Relaxed structures: InTaO4

Biaxial strain was applied to InTaO4 in the (001) plane. Positive strain is tensile. The atoms and the rest of the lattice relaxed, so that the only stress is the imposed one.

InTaO4 (P2/c), relaxed in HSE12s (our DFT code):
{"group": "P2/c", "cell": {"a": 4.817, "b": 5.766, "c": 5.143, "beta": 91.36}, "sites": [["In", "2e", 0, 0.176, 0.75], ["O", "4g", 0.2394, 0.1216, 0.0992], ["O", "4g", 0.2866, 0.396, 0.5643], ["Ta", "2f", 0.5, 0.3276, 0.25]]}

InTaO4 (P2/c), -1% biaxial strain in the (001) plane, relaxed in r2SCAN (our DFT code):
{"group": "P2/c", "cell": {"a": 4.794, "b": 5.741, "c": 5.215, "beta": 91.44}, "sites": [["In", "2e", 0, 0.1761, 0.75], ["O", "4g", 0.2403, 0.1193, 0.0986], ["O", "4g", 0.2842, 0.3964, 0.5618], ["Ta", "2f", 0.5, 0.328, 0.25]]}

InTaO4 (P2/c), -1% biaxial strain in the (001) plane, relaxed in vdW-DF3-opt1 (Quantum ESPRESSO):
{"group": "P2/c", "cell": {"a": 4.789, "b": 5.75, "c": 5.219, "beta": 91.36}, "sites": [["In", "2e", 0, 0.176, 0.75], ["O", "4g", 0.2405, 0.1179, 0.0976], ["O", "4g", 0.2829, 0.3975, 0.5623], ["Ta", "2f", 0.5, 0.3285, 0.25]]}

InTaO4 (P2/c), -1% biaxial strain in the (001) plane, relaxed in HSE12s (our DFT code):
{"group": "P2/c", "cell": {"a": 4.769, "b": 5.708, "c": 5.189, "beta": 91.45}, "sites": [["In", "2e", 0, 0.175, 0.75], ["O", "4g", 0.2394, 0.1206, 0.0985], ["O", "4g", 0.2853, 0.3956, 0.5628], ["Ta", "2f", 0.5, 0.3286, 0.25]]}

InTaO4 (P2/c), -0.5% biaxial strain in the (001) plane, relaxed in r2SCAN (our DFT code):
{"group": "P2/c", "cell": {"a": 4.818, "b": 5.77, "c": 5.192, "beta": 91.37}, "sites": [["In", "2e", 0, 0.1766, 0.75], ["O", "4g", 0.2404, 0.1197, 0.099], ["O", "4g", 0.2849, 0.3967, 0.5626], ["Ta", "2f", 0.5, 0.3274, 0.25]]}

InTaO4 (P2/c), -0.5% biaxial strain in the (001) plane, relaxed in vdW-DF3-opt1 (Quantum ESPRESSO):
{"group": "P2/c", "cell": {"a": 4.813, "b": 5.779, "c": 5.195, "beta": 91.3}, "sites": [["In", "2e", 0, 0.1765, 0.75], ["O", "4g", 0.2404, 0.1184, 0.098], ["O", "4g", 0.2836, 0.3977, 0.5631], ["Ta", "2f", 0.5, 0.3279, 0.25]]}

InTaO4 (P2/c), -0.5% biaxial strain in the (001) plane, relaxed in HSE12s (our DFT code):
{"group": "P2/c", "cell": {"a": 4.793, "b": 5.737, "c": 5.166, "beta": 91.4}, "sites": [["In", "2e", 0, 0.1755, 0.75], ["O", "4g", 0.2394, 0.1211, 0.0989], ["O", "4g", 0.2859, 0.3958, 0.5636], ["Ta", "2f", 0.5, 0.3281, 0.25]]}

InTaO4 (P2/c), +0.5% biaxial strain in the (001) plane, relaxed in r2SCAN (our DFT code):
{"group": "P2/c", "cell": {"a": 4.867, "b": 5.828, "c": 5.145, "beta": 91.27}, "sites": [["In", "2e", 0, 0.1776, 0.75], ["O", "4g", 0.2404, 0.1208, 0.0996], ["O", "4g", 0.2863, 0.3971, 0.5641], ["Ta", "2f", 0.5, 0.3263, 0.25]]}

InTaO4 (P2/c), +0.5% biaxial strain in the (001) plane, relaxed in vdW-DF3-opt1 (Quantum ESPRESSO):
{"group": "P2/c", "cell": {"a": 4.861, "b": 5.837, "c": 5.147, "beta": 91.2}, "sites": [["In", "2e", 0, 0.1776, 0.75], ["O", "4g", 0.2404, 0.1194, 0.0987], ["O", "4g", 0.285, 0.3983, 0.5647], ["Ta", "2f", 0.5, 0.3268, 0.25]]}

InTaO4 (P2/c), +0.5% biaxial strain in the (001) plane, relaxed in HSE12s (our DFT code):
{"group": "P2/c", "cell": {"a": 4.842, "b": 5.795, "c": 5.12, "beta": 91.33}, "sites": [["In", "2e", 0, 0.1767, 0.75], ["O", "4g", 0.2394, 0.1222, 0.0994], ["O", "4g", 0.2872, 0.3963, 0.5649], ["Ta", "2f", 0.5, 0.3271, 0.25]]}

InTaO4 (P2/c), +1% biaxial strain in the (001) plane, relaxed in r2SCAN (our DFT code):
{"group": "P2/c", "cell": {"a": 4.891, "b": 5.857, "c": 5.122, "beta": 91.23}, "sites": [["In", "2e", 0, 0.1782, 0.75], ["O", "4g", 0.2404, 0.1213, 0.0999], ["O", "4g", 0.2869, 0.3974, 0.5647], ["Ta", "2f", 0.5, 0.3258, 0.25]]}

InTaO4 (P2/c), +1% biaxial strain in the (001) plane, relaxed in vdW-DF3-opt1 (Quantum ESPRESSO):
{"group": "P2/c", "cell": {"a": 4.886, "b": 5.866, "c": 5.124, "beta": 91.16}, "sites": [["In", "2e", 0, 0.1782, 0.75], ["O", "4g", 0.2404, 0.12, 0.0991], ["O", "4g", 0.2857, 0.3985, 0.5655], ["Ta", "2f", 0.5, 0.3263, 0.25]]}

InTaO4 (P2/c), +1% biaxial strain in the (001) plane, relaxed in HSE12s (our DFT code):
{"group": "P2/c", "cell": {"a": 4.866, "b": 5.824, "c": 5.098, "beta": 91.31}, "sites": [["In", "2e", 0, 0.1774, 0.75], ["O", "4g", 0.2395, 0.1227, 0.0996], ["O", "4g", 0.2879, 0.3965, 0.5655], ["Ta", "2f", 0.5, 0.3266, 0.25]]}

InTaO4 (P2/c), +1% biaxial strain in the (001) plane, other dimensions held, relaxed in r2SCAN (our DFT code):
{"group": "P2/c", "cell": {"a": 4.891, "b": 5.857, "c": 5.168, "beta": 91.33}, "sites": [["In", "2e", 0, 0.1769, 0.75], ["O", "4g", 0.24, 0.1227, 0.1003], ["O", "4g", 0.2878, 0.396, 0.5644], ["Ta", "2f", 0.5, 0.3273, 0.25]]}

InTaO4 (P2/c), +1% biaxial strain in the (001) plane, other dimensions held, relaxed in vdW-DF3-opt1 (Quantum ESPRESSO):
{"group": "P2/c", "cell": {"a": 4.886, "b": 5.866, "c": 5.171, "beta": 91.26}, "sites": [["In", "2e", 0, 0.1767, 0.75], ["O", "4g", 0.24, 0.1215, 0.0994], ["O", "4g", 0.2866, 0.3971, 0.5651], ["Ta", "2f", 0.5, 0.3279, 0.25]]}

InTaO4 (P2/c), +1% biaxial strain in the (001) plane, other dimensions held, relaxed in HSE12s (our DFT code):
{"group": "P2/c", "cell": {"a": 4.866, "b": 5.824, "c": 5.143, "beta": 91.37}, "sites": [["In", "2e", 0, 0.176, 0.75], ["O", "4g", 0.2391, 0.1241, 0.1], ["O", "4g", 0.2887, 0.3952, 0.5652], ["Ta", "2f", 0.5, 0.328, 0.25]]}
